Relaxed structures: ScInZnSe3

Biaxial strain was applied to ScInZnSe3 in the (010) plane. Positive strain is tensile. Indices refer to the conventional cell of the ordered crystal (Cmcm). The atoms and the rest of the lattice relaxed, so that the only stress is the imposed one.

ScInZnSe3 (Cmcm), relaxed in rev-vdW-DF2 (VASP):
{"group": "Cmcm", "cell": {"a": 3.931, "b": 14.325, "c": 10.347}, "sites": [["In", "4c", 0, 0.2492, 0.25], ["Sc", "4a", 0, 0, 0], ["Se", "4c", 0, 0.0683, 0.75], ["Se", "8f", 0, 0.3714, 0.5497], ["Zn", "4c", 0, 0.4608, 0.75]]}

ScInZnSe3 (Cmcm), relaxed in r2SCAN+rVV10 (our DFT code):
{"group": "Cmcm", "cell": {"a": 3.92, "b": 14.25, "c": 10.355}, "sites": [["In", "4c", 0, 0.2505, 0.25], ["Sc", "4a", 0, 0, 0], ["Se", "4c", 0, 0.0669, 0.75], ["Se", "8f", 0, 0.3718, 0.5517], ["Zn", "4c", 0, 0.4607, 0.75]]}

ScInZnSe3 (Cmcm), relaxed in OFR2 (VASP):
{"group": "Cmcm", "cell": {"a": 3.9, "b": 14.211, "c": 10.3}, "sites": [["In", "4c", 0, 0.2491, 0.25], ["Sc", "4a", 0, 0, 0], ["Se", "4c", 0, 0.0682, 0.75], ["Se", "8f", 0, 0.3716, 0.5514], ["Zn", "4c", 0, 0.4613, 0.75]]}

ScInZnSe3 (Cmcm), relaxed in r2SCANh (our DFT code):
{"group": "Cmcm", "cell": {"a": 3.938, "b": 14.543, "c": 10.438}, "sites": [["In", "4c", 0, 0.2494, 0.25], ["Sc", "4a", 0, 0, 0], ["Se", "4c", 0, 0.0658, 0.75], ["Se", "8f", 0, 0.3754, 0.553], ["Zn", "4c", 0, 0.4624, 0.75]]}

ScInZnSe3 (Cmcm), -1% biaxial strain in the (010) plane, relaxed in r2SCAN (our DFT code):
{"group": "Cmcm", "cell": {"a": 3.9, "b": 14.635, "c": 10.327}, "sites": [["In", "4c", 0, 0.2478, 0.25], ["Sc", "4a", 0, 0, 0], ["Se", "4c", 0, 0.0666, 0.75], ["Se", "8f", 0, 0.3747, 0.5527], ["Zn", "4c", 0, 0.4629, 0.75]]}

ScInZnSe3 (Cmcm), -1% biaxial strain in the (010) plane, relaxed in PBEsol (our DFT code):
{"group": "Cmcm", "cell": {"a": 3.844, "b": 14.256, "c": 10.111}, "sites": [["In", "4c", 0, 0.2467, 0.25], ["Sc", "4a", 0, 0, 0], ["Se", "4c", 0, 0.0706, 0.75], ["Se", "8f", 0, 0.3704, 0.5505], ["Zn", "4c", 0, 0.4629, 0.75]]}

ScInZnSe3 (Cmcm), -1% biaxial strain in the (010) plane, relaxed in r2SCAN+rVV10 (our DFT code):
{"group": "Cmcm", "cell": {"a": 3.881, "b": 14.368, "c": 10.252}, "sites": [["In", "4c", 0, 0.25, 0.25], ["Sc", "4a", 0, 0, 0], ["Se", "4c", 0, 0.0671, 0.75], ["Se", "8f", 0, 0.3717, 0.5512], ["Zn", "4c", 0, 0.4608, 0.75]]}

ScInZnSe3 (Cmcm), -1% biaxial strain in the (010) plane, relaxed in r2SCANh (our DFT code):
{"group": "Cmcm", "cell": {"a": 3.899, "b": 14.658, "c": 10.334}, "sites": [["In", "4c", 0, 0.2488, 0.25], ["Sc", "4a", 0, 0, 0], ["Se", "4c", 0, 0.0658, 0.75], ["Se", "8f", 0, 0.3752, 0.5523], ["Zn", "4c", 0, 0.4624, 0.75]]}

ScInZnSe3 (Cmcm), -1% biaxial strain in the (010) plane, relaxed in HSE06 (our DFT code):
{"group": "Cmcm", "cell": {"a": 3.907, "b": 14.772, "c": 10.348}, "sites": [["In", "4c", 0, 0.2476, 0.25], ["Sc", "4a", 0, 0, 0], ["Se", "4c", 0, 0.0665, 0.75], ["Se", "8f", 0, 0.3764, 0.5515], ["Zn", "4c", 0, 0.4633, 0.75]]}

ScInZnSe3 (Cmcm), +1% biaxial strain in the (010) plane, relaxed in r2SCAN (our DFT code):
{"group": "Cmcm", "cell": {"a": 3.978, "b": 14.398, "c": 10.536}, "sites": [["In", "4c", 0, 0.2495, 0.25], ["Sc", "4a", 0, 0, 0], ["Se", "4c", 0, 0.0664, 0.75], ["Se", "8f", 0, 0.375, 0.554], ["Zn", "4c", 0, 0.4628, 0.75]]}

ScInZnSe3 (Cmcm), +1% biaxial strain in the (010) plane, relaxed in PBEsol (our DFT code):
{"group": "Cmcm", "cell": {"a": 3.922, "b": 14.027, "c": 10.315}, "sites": [["In", "4c", 0, 0.2473, 0.25], ["Sc", "4a", 0, 0, 0], ["Se", "4c", 0, 0.0702, 0.75], ["Se", "8f", 0, 0.3707, 0.5517], ["Zn", "4c", 0, 0.4629, 0.75]]}

ScInZnSe3 (Cmcm), +1% biaxial strain in the (010) plane, relaxed in r2SCAN+rVV10 (our DFT code):
{"group": "Cmcm", "cell": {"a": 3.959, "b": 14.131, "c": 10.459}, "sites": [["In", "4c", 0, 0.251, 0.25], ["Sc", "4a", 0, 0, 0], ["Se", "4c", 0, 0.0667, 0.75], ["Se", "8f", 0, 0.372, 0.5523], ["Zn", "4c", 0, 0.4606, 0.75]]}

ScInZnSe3 (Cmcm), +1% biaxial strain in the (010) plane, relaxed in r2SCANh (our DFT code):
{"group": "Cmcm", "cell": {"a": 3.978, "b": 14.426, "c": 10.542}, "sites": [["In", "4c", 0, 0.2502, 0.25], ["Sc", "4a", 0, 0, 0], ["Se", "4c", 0, 0.0657, 0.75], ["Se", "8f", 0, 0.3756, 0.5536], ["Zn", "4c", 0, 0.4624, 0.75]]}

ScInZnSe3 (Cmcm), +1% biaxial strain in the (010) plane, relaxed in HSE06 (our DFT code):
{"group": "Cmcm", "cell": {"a": 3.986, "b": 14.549, "c": 10.557}, "sites": [["In", "4c", 0, 0.249, 0.25], ["Sc", "4a", 0, 0, 0], ["Se", "4c", 0, 0.0665, 0.75], ["Se", "8f", 0, 0.3769, 0.553], ["Zn", "4c", 0, 0.4636, 0.75]]}

ScInZnSe3 (Cmcm), +2% biaxial strain in the (010) plane, relaxed in r2SCAN (our DFT code):
{"group": "Cmcm", "cell": {"a": 4.018, "b": 14.282, "c": 10.64}, "sites": [["In", "4c", 0, 0.25, 0.25], ["Sc", "4a", 0, 0, 0], ["Se", "4c", 0, 0.0663, 0.75], ["Se", "8f", 0, 0.3752, 0.5547], ["Zn", "4c", 0, 0.4628, 0.75]]}

ScInZnSe3 (Cmcm), +2% biaxial strain in the (010) plane, relaxed in PBEsol (our DFT code):
{"group": "Cmcm", "cell": {"a": 3.961, "b": 13.911, "c": 10.417}, "sites": [["In", "4c", 0, 0.2475, 0.25], ["Sc", "4a", 0, 0, 0], ["Se", "4c", 0, 0.0701, 0.75], ["Se", "8f", 0, 0.3709, 0.5524], ["Zn", "4c", 0, 0.4629, 0.75]]}

ScInZnSe3 (Cmcm), +2% biaxial strain in the (010) plane, relaxed in rev-vdW-DF2 (VASP):
{"group": "Cmcm", "cell": {"a": 4.01, "b": 14.088, "c": 10.554}, "sites": [["In", "4c", 0, 0.2501, 0.25], ["Sc", "4a", 0, 0, 0], ["Se", "4c", 0, 0.0678, 0.75], ["Se", "8f", 0, 0.3715, 0.5508], ["Zn", "4c", 0, 0.4604, 0.75]]}

ScInZnSe3 (Cmcm), +2% biaxial strain in the (010) plane, relaxed in r2SCAN+rVV10 (our DFT code):
{"group": "Cmcm", "cell": {"a": 3.998, "b": 14.012, "c": 10.563}, "sites": [["In", "4c", 0, 0.2514, 0.25], ["Sc", "4a", 0, 0, 0], ["Se", "4c", 0, 0.0665, 0.75], ["Se", "8f", 0, 0.3721, 0.5529], ["Zn", "4c", 0, 0.4604, 0.75]]}

ScInZnSe3 (Cmcm), +2% biaxial strain in the (010) plane, relaxed in OFR2 (VASP):
{"group": "Cmcm", "cell": {"a": 3.978, "b": 13.999, "c": 10.509}, "sites": [["In", "4c", 0, 0.2492, 0.25], ["Sc", "4a", 0, 0, 0], ["Se", "4c", 0, 0.0684, 0.75], ["Se", "8f", 0, 0.3723, 0.5532], ["Zn", "4c", 0, 0.4621, 0.75]]}

ScInZnSe3 (Cmcm), +2% biaxial strain in the (010) plane, relaxed in r2SCANh (our DFT code):
{"group": "Cmcm", "cell": {"a": 4.017, "b": 14.311, "c": 10.647}, "sites": [["In", "4c", 0, 0.2509, 0.25], ["Sc", "4a", 0, 0, 0], ["Se", "4c", 0, 0.0656, 0.75], ["Se", "8f", 0, 0.3758, 0.5543], ["Zn", "4c", 0, 0.4624, 0.75]]}

ScInZnSe3 (Cmcm), +2% biaxial strain in the (010) plane, relaxed in HSE06 (our DFT code):
{"group": "Cmcm", "cell": {"a": 4.025, "b": 14.438, "c": 10.662}, "sites": [["In", "4c", 0, 0.2495, 0.25], ["Sc", "4a", 0, 0, 0], ["Se", "4c", 0, 0.0665, 0.75], ["Se", "8f", 0, 0.3772, 0.5538], ["Zn", "4c", 0, 0.4637, 0.75]]}

ScInZnSe3 (Cmcm), +2% biaxial strain in the (010) plane, other dimensions held, relaxed in r2SCAN (our DFT code):
{"group": "Cmcm", "cell": {"a": 4.018, "b": 14.515, "c": 10.64}, "sites": [["In", "4c", 0, 0.2479, 0.25], ["Sc", "4a", 0, 0, 0], ["Se", "4c", 0, 0.0663, 0.75], ["Se", "8f", 0, 0.3771, 0.5555], ["Zn", "4c", 0, 0.4646, 0.75]]}

ScInZnSe3 (Cmcm), +2% biaxial strain in the (010) plane, other dimensions held, relaxed in PBEsol (our DFT code):
{"group": "Cmcm", "cell": {"a": 3.961, "b": 14.141, "c": 10.417}, "sites": [["In", "4c", 0, 0.2464, 0.25], ["Sc", "4a", 0, 0, 0], ["Se", "4c", 0, 0.0699, 0.75], ["Se", "8f", 0, 0.3729, 0.5532], ["Zn", "4c", 0, 0.4644, 0.75]]}

ScInZnSe3 (Cmcm), +2% biaxial strain in the (010) plane, other dimensions held, relaxed in r2SCAN+rVV10 (our DFT code):
{"group": "Cmcm", "cell": {"a": 3.998, "b": 14.25, "c": 10.563}, "sites": [["In", "4c", 0, 0.2502, 0.25], ["Sc", "4a", 0, 0, 0], ["Se", "4c", 0, 0.0664, 0.75], ["Se", "8f", 0, 0.374, 0.5537], ["Zn", "4c", 0, 0.462, 0.75]]}

ScInZnSe3 (Cmcm), +2% biaxial strain in the (010) plane, other dimensions held, relaxed in r2SCANh (our DFT code):
{"group": "Cmcm", "cell": {"a": 4.017, "b": 14.54, "c": 10.647}, "sites": [["In", "4c", 0, 0.249, 0.25], ["Sc", "4a", 0, 0, 0], ["Se", "4c", 0, 0.0656, 0.75], ["Se", "8f", 0, 0.3777, 0.5551], ["Zn", "4c", 0, 0.4641, 0.75]]}

ScInZnSe3 (Cmcm), +2% biaxial strain in the (010) plane, other dimensions held, relaxed in HSE06 (our DFT code):
{"group": "Cmcm", "cell": {"a": 4.025, "b": 14.659, "c": 10.662}, "sites": [["In", "4c", 0, 0.2474, 0.25], ["Sc", "4a", 0, 0, 0], ["Se", "4c", 0, 0.0666, 0.75], ["Se", "8f", 0, 0.379, 0.5547], ["Zn", "4c", 0, 0.4655, 0.75]]}
